Relaxed structures: Ta4Nb4SiCN4

Biaxial strain was applied to Ta4Nb4SiCN4 in the (001) plane. Positive strain is tensile. Indices refer to the conventional cell of the ordered crystal (C222). On the tetragonal axes of the simpler crystal in which Si and C, and Ta and Nb, aren't told apart, (001) is of the type {110}. The atoms and the rest of the lattice relaxed, so that the only stress is the imposed one.

Ta4Nb4SiCN4 (C222), -1.5% biaxial strain in the (001) plane, relaxed in PBEsol (VASP):
{"group": "C222", "cell": {"a": 6.212, "b": 8.721, "c": 6.491}, "sites": [["C", "2b", 0, 0.5, 0], ["N", "2a", 0, 0, 0], ["N", "2c", 0, 0.5, 0.5], ["N", "4k", 0.25, 0.25, 0.7556], ["Nb", "8l", 0.2408, 0.4976, 0.7739], ["Si", "2d", 0, 0, 0.5], ["Ta", "4g", 0, 0.2489, 0], ["Ta", "4h", 0, 0.2697, 0.5]]}

Ta4Nb4SiCN4 (C222), -3% biaxial strain in the (001) plane, relaxed in PBEsol (VASP):
{"group": "C222", "cell": {"a": 6.118, "b": 8.588, "c": 6.576}, "sites": [["C", "2b", 0, 0.5, 0], ["N", "2a", 0, 0, 0], ["N", "2c", 0, 0.5, 0.5], ["N", "4k", 0.25, 0.25, 0.7561], ["Nb", "8l", 0.2423, 0.4993, 0.7746], ["Si", "2d", 0, 0, 0.5], ["Ta", "4g", 0, 0.2492, 0], ["Ta", "4h", 0, 0.27, 0.5]]}

Ta4Nb4SiCN4 (C222), -4.5% biaxial strain in the (001) plane, relaxed in PBEsol (VASP):
{"group": "C222", "cell": {"a": 6.023, "b": 8.455, "c": 6.665}, "sites": [["C", "2b", 0, 0.5, 0], ["N", "2a", 0, 0, 0], ["N", "2c", 0, 0.5, 0.5], ["N", "4k", 0.25, 0.25, 0.7566], ["Nb", "8l", 0.2433, 0.4993, 0.2249], ["Si", "2d", 0, 0, 0.5], ["Ta", "4g", 0, 0.2493, 0], ["Ta", "4h", 0, 0.2702, 0.5]]}

Ta4Nb4SiCN4 (C222), -4.5% biaxial strain in the (001) plane, other dimensions held, relaxed in PBEsol (VASP):
{"group": "C222", "cell": {"a": 6.023, "b": 8.455, "c": 6.409}, "sites": [["C", "2b", 0, 0.5, 0], ["N", "2a", 0, 0, 0], ["N", "2c", 0, 0.5, 0.5], ["N", "4k", 0.25, 0.25, 0.7547], ["Nb", "8l", 0.2412, 0.4978, 0.228], ["Si", "2d", 0, 0, 0.5], ["Ta", "4g", 0, 0.2485, 0], ["Ta", "4h", 0, 0.2685, 0.5]]}
